Trigonal Bi2Sb2S3 from first principles

The starting structure is a calculated one, made by putting other elements into a structure from the Materials Project or the Crystallography Open Database and relaxing it with the learned potential PET-OMat.

VASP relaxed the cell in rev-vdW-DF2, with PBE PAW potentials (S, Sb, Bi_d), a 520 eV cutoff, Gaussian smearing of 0.1 eV. A copy was also relaxed with the machine-learned potential PET-OMAD-S+D3(BJ).

Computing times, on virtual CPUs of a shared Intel Xeon server
Method | k-points | One run
rev-vdW-DF2 (VASP) | 7×7×7 | 3.2 min on 2 CPUs
r2SCAN+D3(BJ) (VASP) | 7×7×7 | 2.5 min on 4 CPUs
PET-OMAD-S+D3(BJ) | n/a | under 1 s on 1 CPU
One run is the wall time to compute the 7-atom cell from scratch, at fixed geometry with those k-points, plus any analysis of its bands, orbitals and charges, which differs between methods.

The formation energy's elemental references include the S8 molecule.

Method | Formation energy (eV/atom) | Volume per atom (Å³) | Bulk modulus (GPa)
rev-vdW-DF2 | −0.330 | 27.38 | n/a
PET-OMAD-S+D3(BJ) | −0.349 | 25.13 | 50

It has no band gap in rev-vdW-DF2.

At 0 K, PET-OMAD-S+D3(BJ) finds no imaginary vibration in a supercell of 28 atoms.

The crystal is trigonal (R-3m). Its primitive cell in extended XYZ format, in Å:
7
Lattice="4.1433 0 0 -2.0717 -3.5882 0 0 2.3922 -12.8896" pbc="T T T"
S 0 0 0
S 2.072 1.196 -9.688
S 0 -2.392 -3.202
Sb 2.072 -1.196 -7.253
Sb 0 0 -5.636
Bi 2.072 -1.196 -1.791
Bi 0 0 -11.099

Bi has 6 S at 2.78 to 2.99 Å.